Relaxed structures: YSc2In2N5

In YSc2In2N5, every In atom was replaced by Al or Ga. Each began in the structure of YSc2In2N5, and the atoms and the lattice relaxed within its symmetry.

YSc2Ga2N5 (R3m), held on the lattice of YSc2In2N5, relaxed in r2SCAN (VASP):
{"group": "R3m", "cell": {"a": 3.3, "c": 39.992}, "sites": [["Ga", "3a", 0, 0, 0.1974], ["Ga", "3a", 0, 0, 0.8009], ["N", "3a", 0, 0, 0.1023], ["N", "3a", 0, 0, 0.3014], ["N", "3a", 0, 0, 0.4979], ["N", "3a", 0, 0, 0.7022], ["N", "3a", 0, 0, 0.8936], ["Sc", "3a", 0, 0, 0.0028], ["Sc", "3a", 0, 0, 0.4037], ["Y", "3a", 0, 0, 0.5979]]}

YSc2Ga2N5 (R3m), held on the lattice of YSc2In2N5, relaxed in PBEsol (VASP):
{"group": "R3m", "cell": {"a": 3.282, "c": 39.714}, "sites": [["Ga", "3a", 0, 0, 0.1993], ["Ga", "3a", 0, 0, 0.8024], ["N", "3a", 0, 0, 0.1061], ["N", "3a", 0, 0, 0.2979], ["N", "3a", 0, 0, 0.5022], ["N", "3a", 0, 0, 0.6985], ["N", "3a", 0, 0, 0.8982], ["Sc", "3a", 0, 0, 0.5965], ["Sc", "3a", 0, 0, 0.9971], ["Y", "3a", 0, 0, 0.4018]]}
